Monoclinic Ca2Si2AsP2Cl3 from first principles

This crystal was built from Ca2Si2As3Br3 (Cm; itself made from Bi2Se3 by substitution) by replacing 66.7% of the As by P in an ordered pattern, then replacing Br by Cl.

We optimised the atoms and lattice with plane-wave PBEsol in VASP, keeping the symmetry. We then ran r2SCAN (GPAW) on the result. For comparison we relaxed it with the machine-learned potential MACE-MPA-0.

Computing times, on virtual CPUs of a shared server
Method | k-points | One run
PBEsol (VASP) | 6×4×6 | not given
r2SCAN (GPAW) | 6×4×6 | 19 min on 4 CPUs
MACE-MPA-0 | n/a | under 1 s on 1 CPU
One run is the wall time to compute the 10-atom cell from scratch, at fixed geometry with those k-points, plus any analysis of its bands, orbitals and charges, which differs between methods.

A machine-learned potential finds that this structure, once disturbed, distorts and gains at least 15 meV per atom. The formation energy's elemental references include orthorhombic P.

data_Ca2Si2AsP2Cl3
_symmetry_space_group_name_H-M 'Cm'
_symmetry_Int_Tables_number 8
_cell_length_a 18.376
_cell_length_b 3.98
_cell_length_c 6.639
_cell_angle_alpha 90
_cell_angle_beta 99.5
_cell_angle_gamma 90
loop_
_atom_site_label
_atom_site_fract_x
_atom_site_fract_y
_atom_site_fract_z
Si1 0.8621 0 0.7207
Si2 0.1218 0 0.3373
Ca1 0.5849 0 0.8574
Ca2 0.4152 0 0.153
P1 0.9695 0 0.9135
As1 0.293 0 0.7909
P2 0.1693 0 0.6782
Cl1 0.5294 0 0.4504
Cl2 0.8643 0 0.3819
Cl3 0.6904 0 0.2166

At 0 K, MACE-MPA-0 finds it unstable, with imaginary vibration at the zone centre (down to 117i cm⁻¹).

Band gap (eV): PBEsol gives 0.00, r2SCAN gives 0.19
Formation energy (eV/atom): PBEsol gives −0.817, MACE-MPA-0 gives −0.858
Volume per atom (Å³): PBEsol gives 23.95, MACE-MPA-0 gives 25.24

It has no band gap in PBEsol.